Relaxed structures: PtCuAl4

One point defect at a time was put into PtCuAl4: Cu-on-Al antisite; Al-on-Cu antisite; Al-on-Pt antisite. The perfect cell has 24 atoms. Its lattice was held, and the atoms relaxed.

PtCuAl4 (I422), relaxed in r2SCAN (VASP):
{"group": "I422", "cell": {"a": 6.08, "c": 4.944}, "sites": [["Al", "8j", 0.1571, 0.3429, 0.25], ["Cu", "2a", 0, 0, 0], ["Pt", "2b", 0, 0, 0.5]]}

A neutral Cu-on-Al antisite in PtCuAl4 (I422), 24-atom cell, relaxed in r2SCAN (VASP):
24
Lattice="6.08 0 4.944 6.08 0 -4.944 0 6.08 -4.944" pbc="T T T"
Pt 6.023 6.007 -7.403
Al 3.95 5.16 -6.155
Al 7.042 3.961 -6.145
Pt 3.067 3.053 -4.949
Cu 6.077 6.075 -4.939
Cu 12.135 6.056 -4.93
Al 4.004 0.962 -3.711
Cu 7.016 2.104 -3.708
Al 5.18 3.94 -3.708
Al 11.267 3.933 -3.708
Al 2.052 5.135 -3.706
Al 8.158 5.116 -3.705
Cu 3.045 3.043 -2.477
Cu 9.144 3.065 -2.486
Pt 6.067 6.053 -2.467
Al 8.084 1.037 -1.339
Al 5.16 2.079 -1.271
Al 7.064 3.987 -1.254
Al 3.96 5.17 -1.261
Al 11.213 2.056 -1.218
Al 2.003 1.036 -1.133
Pt 3.113 3.097 -0.013
Al 3.985 0.988 1.234
Al 7.111 2.009 1.236

A neutral Cu-on-Al antisite in PtCuAl4 (I422), 24-atom cell, relaxed in PBE (VASP):
24
Lattice="6.1258 0 5.0135 6.1258 0 -5.0135 0 6.1258 -5.0135" pbc="T T T"
Pt 6.069 6.054 -7.504
Al 7.086 3.991 -6.225
Al 3.971 5.207 -6.244
Pt 3.087 3.074 -5.019
Cu 12.229 6.104 -4.999
Al 4.026 0.955 -3.768
Cu 7.081 2.108 -3.76
Al 5.218 3.97 -3.76
Al 11.349 3.965 -3.76
Al 2.08 5.186 -3.757
Al 8.233 5.162 -3.752
Cu 3.063 3.064 -2.514
Cu 9.211 3.086 -2.521
Pt 6.114 6.102 -2.501
Al 8.164 1.022 -1.35
Al 5.198 2.102 -1.296
Al 7.109 4.016 -1.269
Al 3.982 5.218 -1.277
Al 2.041 1.024 -1.157
Al 11.299 2.08 -1.238
Cu 6.124 0 0.007
Pt 3.134 3.12 -0.016
Al 4.003 0.983 1.25
Al 7.147 2.041 1.253

A neutral Al-on-Cu antisite in PtCuAl4 (I422), 24-atom cell, relaxed in r2SCAN (VASP):
{"group": "I422", "cell": {"a": 8.598, "c": 9.888}, "sites": [["Al", "2a", 0, 0, 0], ["Al", "16k", 0.0887, 0.2477, 0.3752], ["Al", "16k", 0.101, 0.2589, 0.8706], ["Cu", "2b", 0, 0, 0.5], ["Cu", "4d", 0, 0.5, 0.25], ["Pt", "4c", 0, 0.5, 0], ["Pt", "4e", 0, 0, 0.2424]]}

A neutral Al-on-Cu antisite in PtCuAl4 (I422), 24-atom cell, relaxed in PBE (VASP):
{"group": "I422", "cell": {"a": 8.663, "c": 10.027}, "sites": [["Al", "2a", 0, 0, 0], ["Al", "16k", 0.0902, 0.248, 0.3754], ["Al", "16k", 0.101, 0.2585, 0.8707], ["Cu", "2b", 0, 0, 0.5], ["Cu", "4d", 0, 0.5, 0.25], ["Pt", "4c", 0, 0.5, 0], ["Pt", "4e", 0, 0, 0.2429]]}

A neutral Al-on-Pt antisite in PtCuAl4 (I422), 24-atom cell, relaxed in r2SCAN (VASP):
{"group": "I422", "cell": {"a": 8.598, "c": 9.888}, "sites": [["Al", "2a", 0, 0, 0], ["Al", "16k", 0.09, 0.2472, 0.6271], ["Al", "16k", 0.097, 0.2563, 0.1263], ["Cu", "4c", 0, 0.5, 0], ["Cu", "4e", 0, 0, 0.2388], ["Pt", "2b", 0, 0, 0.5], ["Pt", "4d", 0, 0.5, 0.25]]}

A neutral Al-on-Pt antisite in PtCuAl4 (I422), 24-atom cell, relaxed in PBE (VASP):
{"group": "I422", "cell": {"a": 8.663, "c": 10.027}, "sites": [["Al", "2a", 0, 0, 0], ["Al", "16k", 0.0912, 0.2473, 0.6267], ["Al", "16k", 0.0974, 0.2563, 0.1266], ["Cu", "4c", 0, 0.5, 0], ["Cu", "4e", 0, 0, 0.2395], ["Pt", "2b", 0, 0, 0.5], ["Pt", "4d", 0, 0.5, 0.25]]}
